Relaxed structures: TaSnSe2

In TaSnSe2, every Sn atom was replaced by Si, Ge, Zr or Pb. Each began in the structure of TaSnSe2, and the atoms and the lattice relaxed within its symmetry.

TaSnSe2 (P63/mmc), relaxed in PBEsol (our DFT code):
{"group": "P6_3/mmc", "cell": {"a": 3.39, "c": 18.364}, "sites": [["Se", "4e", 0, 0, 0.1591], ["Sn", "2a", 0, 0, 0], ["Ta", "2c", "1/3", "2/3", 0.25]]}

TaSnSe2 (P63/mmc), relaxed in BEEF-vdW (VASP):
{"group": "P6_3/mmc", "cell": {"a": 3.462, "c": 18.845}, "sites": [["Se", "4e", 0, 0, 0.1608], ["Sn", "2a", 0, 0, 0], ["Ta", "2c", "1/3", "2/3", 0.25]]}

TaSnSe2 (P63/mmc), relaxed in AM05 (VASP):
{"group": "P6_3/mmc", "cell": {"a": 3.389, "c": 18.387}, "sites": [["Se", "4e", 0, 0, 0.1593], ["Sn", "2a", 0, 0, 0], ["Ta", "2c", "1/3", "2/3", 0.25]]}

TaSnSe2 (P63/mmc), relaxed in r2SCAN+SOC (our DFT code):
{"group": "P6_3/mmc", "cell": {"a": 3.435, "c": 18.487}, "sites": [["Se", "4e", 0, 0, 0.1602], ["Sn", "2a", 0, 0, 0], ["Ta", "2c", "1/3", "2/3", 0.25]]}

TaSnSe2 (P63/mmc), relaxed in HSE06 (our DFT code):
{"group": "P6_3/mmc", "cell": {"a": 3.416, "c": 18.439}, "sites": [["Se", "4e", 0, 0, 0.1599], ["Sn", "2a", 0, 0, 0], ["Ta", "2c", "1/3", "2/3", 0.25]]}

TaSnSe2 (P63/mmc), relaxed in HISS (our DFT code):
{"group": "P6_3/mmc", "cell": {"a": 3.409, "c": 18.38}, "sites": [["Se", "4e", 0, 0, 0.1601], ["Sn", "2a", 0, 0, 0], ["Ta", "2c", "1/3", "2/3", 0.25]]}

TaSnSe2 (P63/mmc), relaxed in rev-vdW-DF2 (CP2K):
{"group": "P6_3/mmc", "cell": {"a": 3.449, "c": 18.759}, "sites": [["Se", "4e", 0, 0, 0.1607], ["Sn", "2a", 0, 0, 0], ["Ta", "2c", "1/3", "2/3", 0.25]]}

TaSiSe2 (P63/mmc), unstable to distortion according to a learned potential, relaxed in PBEsol (our DFT code):
{"group": "P6_3/mmc", "cell": {"a": 3.314, "c": 17.283}, "sites": [["Se", "4e", 0, 0, 0.1514], ["Si", "2a", 0, 0, 0], ["Ta", "2c", "1/3", "2/3", 0.25]]}

TaSiSe2 (P63/mmc), unstable to distortion according to a learned potential, relaxed in BEEF-vdW (VASP):
{"group": "P6_3/mmc", "cell": {"a": 3.383, "c": 17.654}, "sites": [["Se", "4e", 0, 0, 0.1529], ["Si", "2a", 0, 0, 0], ["Ta", "2c", "1/3", "2/3", 0.25]]}

TaSiSe2 (P63/mmc), unstable to distortion according to a learned potential, relaxed in r2SCAN+SOC (our DFT code):
{"group": "P6_3/mmc", "cell": {"a": 3.366, "c": 17.4}, "sites": [["Se", "4e", 0, 0, 0.1529], ["Si", "2a", 0, 0, 0], ["Ta", "2c", "1/3", "2/3", 0.25]]}

TaSiSe2 (P63/mmc), unstable to distortion according to a learned potential, relaxed in HSE06 (our DFT code):
{"group": "P6_3/mmc", "cell": {"a": 3.341, "c": 17.33}, "sites": [["Se", "4e", 0, 0, 0.1523], ["Si", "2a", 0, 0, 0], ["Ta", "2c", "1/3", "2/3", 0.25]]}

TaGeSe2 (P63/mmc), unstable to distortion according to a learned potential, relaxed in PBEsol (our DFT code):
{"group": "P6_3/mmc", "cell": {"a": 3.336, "c": 17.718}, "sites": [["Ge", "2a", 0, 0, 0], ["Se", "4e", 0, 0, 0.1544], ["Ta", "2c", "1/3", "2/3", 0.25]]}

TaGeSe2 (P63/mmc), unstable to distortion according to a learned potential, relaxed in BEEF-vdW (VASP):
{"group": "P6_3/mmc", "cell": {"a": 3.41, "c": 18.153}, "sites": [["Ge", "2a", 0, 0, 0], ["Se", "4e", 0, 0, 0.1563], ["Ta", "2c", "1/3", "2/3", 0.25]]}

TaGeSe2 (P63/mmc), unstable to distortion according to a learned potential, relaxed in r2SCAN+SOC (our DFT code):
{"group": "P6_3/mmc", "cell": {"a": 3.387, "c": 17.815}, "sites": [["Ge", "2a", 0, 0, 0], ["Se", "4e", 0, 0, 0.1557], ["Ta", "2c", "1/3", "2/3", 0.25]]}

TaGeSe2 (P63/mmc), unstable to distortion according to a learned potential, relaxed in HSE06 (our DFT code):
{"group": "P6_3/mmc", "cell": {"a": 3.366, "c": 17.782}, "sites": [["Ge", "2a", 0, 0, 0], ["Se", "4e", 0, 0, 0.1554], ["Ta", "2c", "1/3", "2/3", 0.25]]}

TaZrSe2 (P63/mmc), unstable to distortion according to a learned potential, relaxed in PBEsol (our DFT code):
{"group": "P6_3/mmc", "cell": {"a": 3.308, "c": 17.619}, "sites": [["Se", "4e", 0, 0, 0.1523], ["Ta", "2c", "1/3", "2/3", 0.25], ["Zr", "2a", 0, 0, 0]]}

TaZrSe2 (P63/mmc), unstable to distortion according to a learned potential, relaxed in BEEF-vdW (VASP):
{"group": "P6_3/mmc", "cell": {"a": 3.372, "c": 17.872}, "sites": [["Se", "4e", 0, 0, 0.153], ["Ta", "2c", "1/3", "2/3", 0.25], ["Zr", "2a", 0, 0, 0]]}

TaZrSe2 (P63/mmc), unstable to distortion according to a learned potential, relaxed in AM05 (VASP):
{"group": "P6_3/mmc", "cell": {"a": 3.305, "c": 17.627}, "sites": [["Se", "4e", 0, 0, 0.1523], ["Ta", "2c", "1/3", "2/3", 0.25], ["Zr", "2a", 0, 0, 0]]}

TaZrSe2 (P63/mmc), unstable to distortion according to a learned potential, relaxed in r2SCAN+SOC (our DFT code):
{"group": "P6_3/mmc", "cell": {"a": 3.376, "c": 17.672}, "sites": [["Se", "4e", 0, 0, 0.1538], ["Ta", "2c", "1/3", "2/3", 0.25], ["Zr", "2a", 0, 0, 0]]}

TaZrSe2 (P63/mmc), unstable to distortion according to a learned potential, relaxed in HSE06 (our DFT code):
{"group": "P6_3/mmc", "cell": {"a": 3.361, "c": 17.606}, "sites": [["Se", "4e", 0, 0, 0.1536], ["Ta", "2c", "1/3", "2/3", 0.25], ["Zr", "2a", 0, 0, 0]]}

TaZrSe2 (P63/mmc), unstable to distortion according to a learned potential, relaxed in HISS (our DFT code):
{"group": "P6_3/mmc", "cell": {"a": 3.38, "c": 17.523}, "sites": [["Se", "4e", 0, 0, 0.1545], ["Ta", "2c", "1/3", "2/3", 0.25], ["Zr", "2a", 0, 0, 0]]}

TaZrSe2 (P63/mmc), unstable to distortion according to a learned potential, relaxed in rev-vdW-DF2 (CP2K):
{"group": "P6_3/mmc", "cell": {"a": 3.353, "c": 17.802}, "sites": [["Se", "4e", 0, 0, 0.1528], ["Ta", "2c", "1/3", "2/3", 0.25], ["Zr", "2a", 0, 0, 0]]}

TaPbSe2 (P63/mmc), relaxed in r2SCAN (our DFT code):
{"group": "P6_3/mmc", "cell": {"a": 3.468, "c": 18.843}, "sites": [["Pb", "2a", 0, 0, 0], ["Se", "4e", 0, 0, 0.1625], ["Ta", "2c", "1/3", "2/3", 0.25]]}

TaPbSe2 (P63/mmc), relaxed in PBEsol (our DFT code):
{"group": "P6_3/mmc", "cell": {"a": 3.419, "c": 18.719}, "sites": [["Pb", "2a", 0, 0, 0], ["Se", "4e", 0, 0, 0.1614], ["Ta", "2c", "1/3", "2/3", 0.25]]}

TaPbSe2 (P63/mmc), relaxed in BEEF-vdW (VASP):
{"group": "P6_3/mmc", "cell": {"a": 3.494, "c": 19.164}, "sites": [["Pb", "2a", 0, 0, 0], ["Se", "4e", 0, 0, 0.163], ["Ta", "2c", "1/3", "2/3", 0.25]]}

TaPbSe2 (P63/mmc), relaxed in r2SCAN+SOC (our DFT code):
{"group": "P6_3/mmc", "cell": {"a": 3.466, "c": 18.927}, "sites": [["Pb", "2a", 0, 0, 0], ["Se", "4e", 0, 0, 0.1629], ["Ta", "2c", "1/3", "2/3", 0.25]]}

TaPbSe2 (P63/mmc), relaxed in HSE06 (our DFT code):
{"group": "P6_3/mmc", "cell": {"a": 3.452, "c": 18.792}, "sites": [["Pb", "2a", 0, 0, 0], ["Se", "4e", 0, 0, 0.1624], ["Ta", "2c", "1/3", "2/3", 0.25]]}
